Relaxed structures: Ti2TaNi

Films of Ti2TaNi with (110) faces were cut to different thicknesses. Each has the bulk's composition, and bare surfaces. Indices refer to the conventional cell of the ordered crystal (P4/mmm). The in-plane lattice was held at the bulk's, and all atoms relaxed.

Ti2TaNi (P4/mmm), relaxed in SOGGA (VASP) (doubtful: it relaxed to a cell whose proportions differ from the given one's by over 8%):
{"group": "P4/mmm", "cell": {"a": 2.975, "c": 6.782}, "sites": [["Ni", "1d", 0.5, 0.5, 0.5], ["Ta", "1c", 0.5, 0.5, 0], ["Ti", "2g", 0, 0, 0.2772]]}

The (110) surface of Ti2TaNi (P4/mmm), 4.2 Å film, relaxed in r2SCAN (VASP):
8
Lattice="7.2426 0 0 0 4.1408 0 0 0 15.106" pbc="T T F"
Ti 2.067 2.07 6.516
Ti 5.176 2.07 6.516
Ta 0 0 6.714
Ni 3.621 0 6.79
Ni 3.621 2.07 8.316
Ta 0 2.07 8.392
Ti 2.067 0 8.59
Ti 5.176 0 8.59

The (110) surface of Ti2TaNi (P4/mmm), 4.2 Å film, relaxed in PBEsol (VASP):
8
Lattice="6.7981 0 0 0 4.2119 0 0 0 15.106" pbc="T T F"
Ti 1.905 2.106 6.467
Ti 4.893 2.106 6.467
Ta 0 0 6.726
Ni 3.399 0 6.788
Ni 3.399 2.106 8.318
Ta 0 2.106 8.38
Ti 1.905 0 8.639
Ti 4.893 0 8.639

The (110) surface of Ti2TaNi (P4/mmm), 4.2 Å film, relaxed in SOGGA (VASP):
8
Lattice="6.7837 0 0 0 4.2062 0 0 0 15.106" pbc="T T F"
Ti 1.902 2.103 6.462
Ti 4.882 2.103 6.462
Ta 0 0 6.726
Ni 3.392 0 6.789
Ni 3.392 2.103 8.317
Ta 0 2.103 8.38
Ti 1.902 0 8.644
Ti 4.882 0 8.644

The (110) surface of Ti2TaNi (P4/mmm), 6.3 Å film, relaxed in r2SCAN (VASP):
12
Lattice="7.2426 0 0 0 4.1408 0 0 0 17.212" pbc="T T F"
Ti 2.055 2.07 6.501
Ti 5.188 2.07 6.501
Ni 3.621 0 6.725
Ta 0 0 6.787
Ti 2.095 0 8.606
Ti 5.148 0 8.606
Ta 0 2.07 8.606
Ni 3.621 2.07 8.606
Ta 0 0 10.425
Ni 3.621 0 10.487
Ti 2.055 2.07 10.711
Ti 5.188 2.07 10.711

The (110) surface of Ti2TaNi (P4/mmm), 6.3 Å film, relaxed in PBEsol (VASP):
12
Lattice="6.7981 0 0 0 4.2119 0 0 0 17.212" pbc="T T F"
Ti 1.879 2.106 6.464
Ti 4.919 2.106 6.464
Ni 3.399 0 6.669
Ta 0 0 6.791
Ti 1.985 0 8.606
Ti 4.813 0 8.606
Ta 0 2.106 8.606
Ni 3.399 2.106 8.606
Ta 0 0 10.421
Ni 3.399 0 10.543
Ti 1.879 2.106 10.748
Ti 4.919 2.106 10.748

The (110) surface of Ti2TaNi (P4/mmm), 6.3 Å film, relaxed in SOGGA (VASP):
12
Lattice="6.7837 0 0 0 4.2062 0 0 0 17.212" pbc="T T F"
Ti 1.875 2.103 6.465
Ti 4.909 2.103 6.465
Ni 3.392 0 6.674
Ta 0 0 6.788
Ti 1.979 0 8.606
Ti 4.804 0 8.606
Ta 0 2.103 8.606
Ni 3.392 2.103 8.606
Ta 0 0 10.424
Ni 3.392 0 10.538
Ti 1.875 2.103 10.747
Ti 4.909 2.103 10.747

The (110) surface of Ti2TaNi (P4/mmm), 8.4 Å film, relaxed in r2SCAN (VASP):
16
Lattice="7.2426 0 0 0 4.1408 0 0 0 19.3181" pbc="T T F"
Ti 2.022 2.07 6.499
Ti 5.221 2.07 6.499
Ni 3.621 0 6.661
Ta 0 0 6.833
Ni 3.621 2.07 8.299
Ti 2.131 0 8.614
Ti 5.111 0 8.614
Ta 0 2.07 8.687
Ta 0 0 10.632
Ti 2.131 2.07 10.704
Ti 5.111 2.07 10.704
Ni 3.621 0 11.019
Ta 0 2.07 12.485
Ni 3.621 2.07 12.657
Ti 2.022 0 12.819
Ti 5.221 0 12.819

The (110) surface of Ti2TaNi (P4/mmm), 8.4 Å film, relaxed in PBEsol (VASP):
16
Lattice="6.7981 0 0 0 4.2119 0 0 0 19.3181" pbc="T T F"
Ti 1.807 2.106 6.432
Ti 4.991 2.106 6.432
Ni 3.399 0 6.656
Ta 0 0 6.798
Ni 3.399 2.106 8.273
Ti 1.992 0 8.634
Ti 4.806 0 8.634
Ta 0 2.106 8.644
Ta 0 0 10.674
Ti 1.992 2.106 10.684
Ti 4.806 2.106 10.684
Ni 3.399 0 11.045
Ta 0 2.106 12.52
Ni 3.399 2.106 12.662
Ti 1.807 0 12.886
Ti 4.991 0 12.886

The (110) surface of Ti2TaNi (P4/mmm), 8.4 Å film, relaxed in SOGGA (VASP):
16
Lattice="6.7837 0 0 0 4.2062 0 0 0 19.3181" pbc="T T F"
Ti 1.805 2.103 6.434
Ti 4.979 2.103 6.434
Ni 3.392 0 6.663
Ta 0 0 6.802
Ni 3.392 2.103 8.276
Ti 1.989 0 8.637
Ti 4.795 0 8.637
Ta 0 2.103 8.645
Ta 0 0 10.673
Ti 1.989 2.103 10.681
Ti 4.795 2.103 10.681
Ni 3.392 0 11.042
Ta 0 2.103 12.516
Ni 3.392 2.103 12.656
Ti 1.805 0 12.884
Ti 4.979 0 12.884
